Hexagonal YCo4C from first principles

The starting structure is that of TbCo4B (P6/mmm), with Tb replaced by Y, and B replaced by C.

Method
VASP relaxed the atoms and the lattice in PBE, with PBE PAW potentials (C, Co, Y_sv), a 520 eV cutoff, Gaussian smearing of 0.1 eV and 6×6×4 k-points along the computed cell's own vectors. The spins are collinear and spin–orbit coupling is left out, so no moment has an orbital part. An atom's moment is the part within a sphere round it, so the atoms' moments needn't add up to the cell's. In a test, such moments on V to Ni lay typically 0.2 to 0.4 μB from measured ordered moments. In a test, a search of spin orders like the one below ended with antiparallel spins for three in four known antiferromagnets, and with parallel ones for seven in eight ferromagnets.

Computing times, on virtual CPUs of a shared server
Method | k-points | Work | Runs | Total CPU time
PBE (VASP) | 6×6×4 | 1 cell of 12 atoms, relaxed | 6 | 6.5 h
A total includes any relaxation, mostly from another method's geometry, and further runs for band edges, spin states, other properties or references, whose cells and meshes can differ.

The PBE formation energy is against the pure elements, each relaxed by the same method, and has no fitted corrections. In a test on known compounds, such values lay typically 0.05 eV per atom from measured enthalpies, and over 0.18 in one case of ten. It doesn't show whether the crystal is stable against other compounds.

Results
Net spin moment of the 12-atom cell: PBE gives 5.68 μB
Formation energy: PBE gives −0.162 eV/atom
Volume: PBE gives 12.05 Å³ per atom

In PBE the state given has parallel spins, and no gap or one of under 0.1 eV. Its spins started with sizes of 2.5 μB on Co. The crystal was first relaxed from a start with parallel spins, and two other patterns of signs were then tried at that geometry. The first state is the one given. The nearest other had antiparallel spins that cancel, and lay 14 meV per atom of Co above it. An order that wasn't tried may lie lower. The relaxation kept the symmetry of the atoms and their starting spins. Any distortions of under 0.02 Å were then averaged out.

Structure
The crystal is hexagonal (P6/mmm). Its 12-atom cell in POSCAR format:
YCo4C
1.0
5.0014 0 0
-2.5007 4.3313 0
0 0 6.6754
C Co Y
2 8 2
Direct
0.6667 0.3333 0.5
0.3333 0.6667 0.5
0.6667 0.3333 0
0.3333 0.6667 0
0.5 0.5 0.6979
0.5 0 0.6979
0 0.5 0.6979
0.5 0.5 0.3021
0.5 0 0.3021
0 0.5 0.3021
0 0 0
0 0 0.5

Spin moments in μB, in the same order of atoms:
PBE: −0.02 −0.02 1.64 1.64 0.48 0.48 0.48 0.48 0.48 0.48 −0.15 −0.14